Trigonal Sn3GeS2Se6 from first principles

The starting structure is that of SnSe2 (P-3m1), with 1/4 of the Se replaced by S and 1/4 of the Sn replaced by Ge in one ordered arrangement.

r2SCAN+D3(BJ): meta-GGA DFT (our DFT code), gave the structure
HSE06+D3(BJ): hybrid DFT (VASP), relaxed for itself
rVV10: plane-wave DFT (our DFT code), relaxed for itself

Computing times, on virtual CPUs of a shared AMD EPYC server
Method | k-points | One run
r2SCAN+D3(BJ) (our DFT code) | 7×7×1 | 46 s on 1 CPU
r2SCAN+D3(BJ) (VASP) | 7×7×1 | not given
rVV10 (our DFT code) | 7×7×1 | 28 s on 1 CPU
r2SCAN (VASP) | 7×7×1 | not given
TM (VASP) | 7×7×1 | not given
r2SCANh (our DFT code) | 4×4×1 | 63 s on 2 CPUs
HSE06+D3(BJ) (VASP) | 4×4×1 | not given
One run is the wall time to compute the 12-atom cell from scratch, at fixed geometry with those k-points, plus any analysis of its bands, orbitals and charges, which differs between methods. Semilocal runs correct the energies, forces and stresses of HSE06+D3(BJ) (VASP) for a coarse k-mesh, and a single run's time leaves them out.

The formation energy's elemental references include the S8 molecule. HSE06+D3(BJ) (VASP): In tests on layered crystals, this functional made a layer's own lattice about 1% too small, and put the layers about 3% too close. The HSE06+D3(BJ) k-mesh is coarse, which can put its gap about 0.05 eV off.

The crystal is trigonal (P3m1). Its primitive cell in fractional coordinates:
a, b, c = 3.728, 3.728, 24.532 Å; α, β, γ = 90°, 90°, 120°
S 0.6667 0.3333 0.1898
S 0.6667 0.3333 0.4389
Ge 0 0 0.7493
Se 0.3333 0.6667 0.0652
Se 0.3333 0.6667 0.3139
Se 0.6667 0.3333 0.6899
Se 0.3333 0.6667 0.5631
Se 0.6667 0.3333 0.9344
Se 0.3333 0.6667 0.8086
Sn 0 0 0.9999
Sn 0 0 0.2489
Sn 0 0 0.498

Property | r2SCAN+D3(BJ) | HSE06+D3(BJ) | rVV10
Band gap (eV) | 0.30 | 0.77 | 0.00
Formation energy (eV/atom) | −0.395 | −0.404 | −0.277
Volume per atom (Å³) | 24.61 | 23.07 | 25.33
Bulk modulus (GPa) | n/a | n/a | 36
Harmonic-mean electron mass (m_e) | 0.481 | 0.466 | n/a
Harmonic-mean hole mass (m_e) | 0.57 | 0.66 | n/a

In r2SCAN+D3(BJ) the gap is indirect; the valence edge is mainly Se p; the conduction edge is mainly Se p and Ge s.

At 0 K, r2SCAN+D3(BJ) finds no imaginary vibration at the zone centre, though r2SCAN+D3(BJ) in the program VASP finds a vibration that is very soft or unstable.